Relaxed structures: TaSnSe2S2

In a sheet of TaSnSe2S2, every Sn atom was replaced by V, Hf or Pb. Each began in the structure of TaSnSe2S2, and the atoms and the in-plane lattice relaxed within its symmetry.

A sheet of TaSnSe2S2, relaxed in PBEsol (VASP):
6
Lattice="6.6199 0 0 0 3.5814 0 0 0 15.9982" pbc="T T F"
S 2.199 0 6.491
S 5.396 1.791 6.545
Ta 3.342 1.791 7.673
Sn 6.592 0 8.12
Se 4.242 0 9.414
Se 1.399 1.791 9.498

A sheet of TaVSe2S2, spin-polarized, relaxed in PBEsol (VASP):
6
Lattice="5.7461 0 0 0 3.3171 0 0 0 15.9692" pbc="T T F"
S 1.855 0 6.405
S 4.853 1.659 6.465
V 5.736 0 7.89
Ta 2.885 1.659 7.851
Se 0.909 1.659 9.506
Se 3.873 0 9.558

A sheet of TaHfSe2S2, relaxed in PBEsol (VASP):
6
Lattice="6.0776 0 0 0 3.4987 0 0 0 16.0338" pbc="T T F"
S 5.004 1.749 6.443
S 2.075 0 6.468
Hf 0.001 0 7.882
Ta 3.039 1.749 7.927
Se 4.031 0 9.57
Se 1.043 1.749 9.574

A sheet of TaPbSe2S2, relaxed in PBEsol (VASP):
6
Lattice="6.973 0 0 0 3.5621 0 0 0 16.066" pbc="T T F"
S 2.388 0 6.516
S 5.517 1.781 6.508
Ta 3.527 1.781 7.664
Pb 6.917 0 8.221
Se 4.371 0 9.459
Se 1.686 1.781 9.59

A sheet of TaVSe2S2, held on the lattice of TaSnSe2S2, spin-polarized, relaxed in PBEsol (VASP):
6
Lattice="6.6206 0 0 0 3.5815 0 0 0 15.9982" pbc="T T F"
S 5.529 1.791 6.574
S 2.195 0 6.683
Ta 3.508 1.791 7.739
V 6.517 0 8.014
Se 1.059 1.791 9.295
Se 4.364 0 9.435
